Relaxed structures: Sr3P4

Films of Sr3P4 with (010) faces were cut to different thicknesses. Each has the bulk's composition, and bare surfaces. The in-plane lattice was held at the bulk's, and all atoms relaxed.

Sr3P4 (Fdd2), relaxed in r2SCAN (VASP):
{"group": "Fdd2", "cell": {"a": 14.331, "b": 17.427, "c": 5.86}, "sites": [["P", "16b", 0.0803, 0.0012, 0.7514], ["P", "16b", 0.0922, 0.3267, 0.7601], ["Sr", "8a", 0, 0, 0.254], ["Sr", "16b", 0.0021, 0.3317, 0.2482]]}

The (010) surface of Sr3P4 (Fdd2), 4.3 Å film, relaxed in r2SCAN (VASP):
7
Lattice="5.8593 0 0 -2.9296 7.1658 0 0 0 15.8147" pbc="T T F"
Sr 1.395 0.242 6.552
P 4.316 1.279 6.682
P 3.016 4.699 7.719
Sr -0.009 3.582 7.909
P 3.015 2.467 8.094
P -1.544 5.887 9.132
Sr 1.394 6.924 9.262

The (010) surface of Sr3P4 (Fdd2), 4.3 Å film, relaxed in PBEsol (GPAW):
7
Lattice="5.7931 0 0 -2.8965 7.076 0 0 0 15.8147" pbc="T T F"
Sr 1.383 0.226 6.553
P 4.276 1.239 6.676
P 2.971 4.657 7.719
Sr -0.018 3.538 7.906
P 2.971 2.419 8.096
P -1.516 5.837 9.138
Sr 1.384 6.85 9.261

The (010) surface of Sr3P4 (Fdd2), 8.6 Å film, relaxed in r2SCAN (VASP):
14
Lattice="5.8593 0 0 -2.9296 7.1658 0 0 0 20.114" pbc="T T F"
Sr 1.383 0.19 6.52
P 4.324 1.284 6.555
P 2.941 4.723 7.748
P 2.974 2.461 7.863
Sr -0.01 3.463 8.063
P -1.511 5.846 9.127
Sr 1.483 7.115 9.316
Sr 2.948 3.532 10.798
P -0.046 2.263 10.987
Sr -1.475 7.046 12.051
P 1.509 6.044 12.251
P 4.405 1.14 12.366
Sr -0.082 3.773 13.594
P 2.859 4.867 13.559

The (010) surface of Sr3P4 (Fdd2), 8.6 Å film, relaxed in PBEsol (GPAW):
14
Lattice="5.7931 0 0 -2.8965 7.076 0 0 0 20.114" pbc="T T F"
Sr 1.371 0.177 6.553
P 4.284 1.236 6.574
P 2.902 4.685 7.772
P 2.933 2.415 7.888
Sr -0.017 3.426 8.067
P -1.484 5.794 9.161
Sr 1.462 7.032 9.334
Sr 2.91 3.494 10.779
P -0.036 2.256 10.953
Sr -1.465 6.964 12.047
P 1.485 5.953 12.226
P 4.35 1.147 12.342
P 2.836 4.774 13.54
Sr -0.077 3.715 13.561

The (010) surface of Sr3P4 (Fdd2), 12.9 Å film, relaxed in r2SCAN (VASP):
21
Lattice="5.8593 0 0 -2.9296 7.1658 0 0 0 24.4146" pbc="T T F"
Sr 1.363 0.213 6.497
P 4.305 1.307 6.518
P 2.936 4.749 7.72
P 2.957 2.487 7.828
Sr -0.023 3.493 8.003
P -1.525 5.873 9.114
Sr 1.459 7.117 9.268
Sr 2.986 3.581 10.756
P -0.027 2.258 10.893
Sr 1.467 0.001 12.21
P 4.408 1.152 12.194
P 1.478 6.014 12.22
P 2.902 4.907 13.521
Sr 0.056 3.586 13.659
Sr 4.389 0.049 15.146
P 1.404 1.293 15.299
Sr 2.906 3.673 16.412
P 0.027 4.679 16.585
P 0.006 2.417 16.692
P 1.374 5.859 17.895
Sr -1.567 6.953 17.917

The (010) surface of Sr3P4 (Fdd2), 12.9 Å film, relaxed in PBEsol (GPAW):
21
Lattice="5.7931 0 0 -2.8965 7.076 0 0 0 24.4146" pbc="T T F"
Sr 1.35 0.203 6.554
P 4.264 1.264 6.563
P 2.898 4.713 7.77
P 2.916 2.442 7.88
Sr -0.031 3.46 8.034
P -1.5 5.826 9.174
Sr 1.44 7.035 9.31
Sr 2.948 3.537 10.768
P -0.013 2.254 10.885
P 4.355 1.154 12.2
P 1.459 5.922 12.214
Sr -1.45 7.075 12.205
P 2.883 4.822 13.529
Sr 0.052 3.539 13.646
Sr 4.336 0.041 15.104
P 1.397 1.25 15.24
Sr 2.866 3.617 16.379
P 0.019 4.634 16.534
P 0.001 2.363 16.644
P 1.367 5.813 17.851
Sr -1.546 6.873 17.86
